Relaxed structures: UAu2Al2

Films of UAu2Al2 with (110) faces were cut to different thicknesses. Each has the bulk's composition, and bare surfaces. Indices refer to the conventional cell of the ordered crystal (Cmme). On the tetragonal axes of the simpler crystal in which Al and Au aren't told apart, (110) is of the type {100}. The in-plane lattice was held at the bulk's, and all atoms relaxed.

UAu2Al2 (started in Cmme), spin-polarized, not the ground state, relaxed in LDA (our DFT code):
{"group": "P4/nmm", "origin": 2, "cell": {"a": 4.25, "c": 10.292}, "sites": [["Al", "2b", 0.25, 0.75, 0.5], ["Al", "2c", 0.25, 0.25, 0.1335], ["Au", "2a", 0.25, 0.75, 0], ["Au", "2c", 0.25, 0.25, 0.368], ["U", "2c", 0.25, 0.25, 0.7528]]}

UAu2Al2 (Cmme), spin-polarized, not the ground state, relaxed in MS0 (VASP):
{"group": "Cmme", "cell": {"a": 5.996, "b": 6.193, "c": 10.485}, "sites": [["Al", "4b", 0.25, 0, 0.5], ["Al", "4g", 0, 0.25, 0.1317], ["Au", "4a", 0.25, 0, 0], ["Au", "4g", 0, 0.25, 0.3678], ["U", "4g", 0, 0.25, 0.7514]]}

The (110) surface of UAu2Al2 (Cmme), 4.3 Å film, spin-polarized, not the ground state, relaxed in LDA (our DFT code):
10
Lattice="10.2913 0 0 0 4.2501 0 0 0 15.135" pbc="T T F"
Al 1.153 2.21 6.081
Al 5.193 0.085 6.432
Au 10.121 0.085 6.535
Au 3.705 2.21 6.545
U 7.922 2.21 7.057
U 2.369 0.085 8.078
Au 6.586 0.085 8.59
Au 0.171 2.21 8.6
Al 5.098 2.21 8.703
Al 9.139 0.085 9.054

The (110) surface of UAu2Al2 (Cmme), 4.3 Å film, spin-polarized, not the ground state, relaxed in MS0 (VASP):
10
Lattice="10.4824 0 0 0 4.3104 0 0 0 15.135" pbc="T T F"
Al 1.177 2.242 6.093
Al 5.222 0.086 6.509
Au 10.378 0.086 6.541
Au 3.732 2.242 6.552
U 8.083 2.242 6.979
U 2.399 0.086 8.156
Au 6.751 0.086 8.583
Au 0.105 2.242 8.594
Al 5.26 2.242 8.626
Al 9.306 0.086 9.042

The (110) surface of UAu2Al2 (Cmme), 4.3 Å film, spin-polarized, not the ground state, relaxed in r2SCAN (VASP) (doubtful: this method may have relaxed the cell to another structure than the given one):
10
Lattice="10.5549 0 0 0 4.3396 0 0 0 15.135" pbc="T T F"
Au 0.069 0.087 5.962
Al 1.265 2.257 5.961
U 8.651 2.257 6.747
Al 4.806 0.087 6.864
Au 3.497 2.257 7.095
Au 7.057 0.087 8.04
Al 5.749 2.257 8.271
U 1.904 0.087 8.388
Al 9.29 0.087 9.174
Au 10.486 2.257 9.173
